Relaxed structures: YIn3N4

In YIn3N4, one N atom in 16 (next to 4 In and 2 Y) was replaced by C or Si. All runs used one cell of 32 atoms, in which the atoms and the lattice relaxed.

C substituting for N (next to 4 In and 2 Y) in YIn3N4 (Pm-3m), 1 in 16, relaxed in r2SCAN (VASP):
{"group": "I4/mmm", "cell": {"a": 9.476, "c": 9.5}, "sites": [["C", "2a", 0, 0, 0], ["In", "8f", 0.25, 0.25, 0.25], ["In", "8i", 0, 0.2482, 0], ["In", "8j", 0, 0.2519, 0.5], ["N", "2b", 0, 0, 0.5], ["N", "4c", 0, 0.5, 0], ["N", "8h", 0.2477, 0.2477, 0.5], ["N", "16n", 0, 0.2504, 0.2522], ["Y", "4d", 0, 0.5, 0.25], ["Y", "4e", 0, 0, 0.255]]}

C substituting for N (next to 4 In and 2 Y) in YIn3N4 (Pm-3m), 1 in 16, relaxed in PBEsol (VASP):
{"group": "I4/mmm", "cell": {"a": 9.438, "c": 9.458}, "sites": [["C", "2a", 0, 0, 0], ["In", "8f", 0.25, 0.25, 0.25], ["In", "8i", 0, 0.248, 0], ["In", "8j", 0, 0.252, 0.5], ["N", "2b", 0, 0, 0.5], ["N", "4c", 0, 0.5, 0], ["N", "8h", 0.2477, 0.2477, 0.5], ["N", "16n", 0, 0.2503, 0.2521], ["Y", "4d", 0, 0.5, 0.25], ["Y", "4e", 0, 0, 0.2552]]}

Si substituting for N (next to 4 In and 2 Y) in YIn3N4 (Pm-3m), 1 in 16, relaxed in r2SCAN (VASP):
{"group": "I4/mmm", "cell": {"a": 9.553, "c": 9.739}, "sites": [["In", "8f", 0.25, 0.25, 0.25], ["In", "8i", 0, 0.2645, 0], ["In", "8j", 0, 0.252, 0.5], ["N", "2b", 0, 0, 0.5], ["N", "4c", 0, 0.5, 0], ["N", "8h", 0.2428, 0.2428, 0.5], ["N", "16n", 0, 0.2514, 0.2561], ["Si", "2a", 0, 0, 0], ["Y", "4d", 0, 0.5, 0.25], ["Y", "4e", 0, 0, 0.2741]]}

Si substituting for N (next to 4 In and 2 Y) in YIn3N4 (Pm-3m), 1 in 16, relaxed in PBEsol (VASP):
{"group": "I4/mmm", "cell": {"a": 9.52, "c": 9.694}, "sites": [["In", "8f", 0.25, 0.25, 0.25], ["In", "8i", 0, 0.2651, 0], ["In", "8j", 0, 0.2523, 0.5], ["N", "2b", 0, 0, 0.5], ["N", "4c", 0, 0.5, 0], ["N", "8h", 0.2431, 0.2431, 0.5], ["N", "16n", 0, 0.251, 0.2559], ["Si", "2a", 0, 0, 0], ["Y", "4d", 0, 0.5, 0.25], ["Y", "4e", 0, 0, 0.2753]]}
